Relaxed structures: GaAl2N3

The Al and Ga atoms of GaAl2N3 were arranged in different patterns on the sites that they share. All patterns used one cell of 12 atoms with 6 of these sites, and the atoms and the lattice relaxed.

GaAl2N3 (P3m1), P3m1 order with 33% unlike pairs, relaxed in PBEsol (VASP):
{"group": "P3m1", "cell": {"a": 3.135, "c": 15.177}, "sites": [["Al", "1a", 0, 0, 0.8336], ["Al", "1c", "2/3", "1/3", 0.3338], ["Al", "1c", "2/3", "1/3", 0.6699], ["Al", "1c", "2/3", "1/3", 0.9975], ["Ga", "1a", 0, 0, 0.1649], ["Ga", "1a", 0, 0, 0.501], ["N", "1a", 0, 0, 0.0356], ["N", "1a", 0, 0, 0.3717], ["N", "1a", 0, 0, 0.7084], ["N", "1c", "2/3", "1/3", 0.2085], ["N", "1c", "2/3", "1/3", 0.5447], ["N", "1c", "2/3", "1/3", 0.8723]]}

GaAl2N3 (P3m1), P3m1 order with 17% unlike pairs, relaxed in PBEsol (VASP):
{"group": "P3m1", "cell": {"a": 3.136, "c": 15.167}, "sites": [["Al", "1a", 0, 0, 0.5016], ["Al", "1a", 0, 0, 0.8295], ["Al", "1c", "2/3", "1/3", 0.3379], ["Al", "1c", "2/3", "1/3", 0.6655], ["Ga", "1a", 0, 0, 0.1692], ["Ga", "1c", "2/3", "1/3", 0.9971], ["N", "1a", 0, 0, 0.04], ["N", "1a", 0, 0, 0.3764], ["N", "1a", 0, 0, 0.7042], ["N", "1c", "2/3", "1/3", 0.2125], ["N", "1c", "2/3", "1/3", 0.5403], ["N", "1c", "2/3", "1/3", 0.8676]]}
